Crystal record: RbCsAgAu3P2 (Cm)

RbCsAgAu3P2 was derived from RbKAu4P2 (I-4) by replacing K by Cs, then replacing 25% of the Au by Ag in an ordered pattern.

The geometry is from r2SCAN (our DFT code, 500 eV cutoff) under symmetry constraints. Single-point runs followed with the hybrid HSE06 (our DFT code) and the hybrid HISS+SOC (our DFT code). Values from PBEsol (our DFT code) follow a separate relaxation.

Computing times, on virtual CPUs of a shared AMD EPYC server
Method | k-points | One run
r2SCAN (our DFT code) | 5×5×5 | 2.1 min on 1 CPU
PBEsol (our DFT code) | 5×5×5 | 84 s on 1 CPU
TM (VASP) | 5×5×5 | not given
HSE06 (our DFT code) | 3×3×3 | 78 s on 1 CPU
HISS+SOC (our DFT code) | 3×3×3 | 3.3 min on 4 CPUs
One run is the wall time to compute the 8-atom cell from scratch, at fixed geometry with those k-points, plus any analysis of its bands, orbitals and charges, which differs between methods.

The formation energy's elemental references include orthorhombic P. HISS is a doubly range-separated hybrid on PBE, with exact exchange only at middle range.

Property | Method and value
Band gap (eV) | r2SCAN gives 1.12, HSE06 gives 1.44, PBEsol gives 0.77, HISS+SOC gives 1.47
Formation energy (eV/atom) | r2SCAN gives −0.423, PBEsol gives −0.319
Volume per atom (Å³) | r2SCAN gives 32.80, PBEsol gives 31.57
Bulk modulus (GPa) | PBEsol gives 34
Harmonic-mean hole mass (m_e) | r2SCAN gives 0.37, PBEsol gives 0.27
Shear modulus (GPa) | PBEsol gives 5

In r2SCAN the gap is direct. TM in the program VASP disagrees on the formation energy, giving −0.180 eV/atom.

At 0 K, r2SCAN finds no imaginary vibration at the zone centre, though the machine-learned potential PET-OMat-S finds a vibration that is very soft or unstable. Its r2SCAN energy of mixing from RbCsAu4P2 and RbCsAg4P2 in the I-4m2 structure is −4 meV/atom.

The crystal is monoclinic (Cm). Its primitive cell in POSCAR format:
RbCsAgAu3P2
1.0
0 -6.2405 0
-5.8605 0 -0.1333
2.7696 -3.1203 -7.1124
P Cs Rb Ag Au
2 1 1 1 3
Direct
0.4977 0.4936 0.0046
0.7563 0.7536 0.4873
0.2515 0.2496 0.497
0.9872 0.0113 0.0255
0.6256 0.122 0.7487
0.6286 0.6225 0.2448
0.6264 0.6249 0.7472
0.1267 0.6225 0.2448